Orthorhombic W3TiSi8 from first principles

This crystal was modelled from W3MoSi8 (Immm; itself made from WSi2 by substitution) by replacing Mo by Ti.

Method
The geometry is from PBEsol (VASP, 450 eV cutoff) under symmetry constraints. Values from the machine-learned potential PET-OMat-S follow a separate relaxation.

Computing times, on virtual CPUs of a shared server
Method | k-points | One run
PBEsol (VASP) | 8×8×8 | 2.8 min on 8 CPUs
PET-OMat-S | n/a | under 1 s on 1 CPU
One run is the wall time to compute the 12-atom cell from scratch, at fixed geometry with those k-points, plus any analysis of its bands, orbitals and charges, which differs between methods.

The density of states is a broadened average over interpolated bands, and can be 20% or more from the value at the Fermi level itself.

Properties
Property | PBEsol | PET-OMat-S
Formation energy (eV/atom) | −0.479 | −0.357
Volume per atom (Å³) | 13.46 | 13.75
Bulk modulus (GPa) | n/a | 195
Density of states within 0.4 eV of E_F (states/eV per atom) | 0.26 | n/a

It has no band gap in PBEsol, and the states at the Fermi level are mainly W d and Ti d.

Stability
At 0 K, PET-OMat-S finds no imaginary vibration at the zone centre.

Structure
{"space_group": "Immm (No. 71)", "abc_angstrom": [4.528, 7.881, 9.053], "angles": [90, 90, 90], "sites": [["Si", "8l", 0, 0.3349, 0.2518], ["Si", "4g", 0, 0.1654, 0], ["Si", "4h", 0, 0.1688, 0.5], ["Ti", "2b", 0.5, 0, 0], ["W", "4i", 0, 0, 0.249], ["W", "2d", 0, 0.5, 0]]}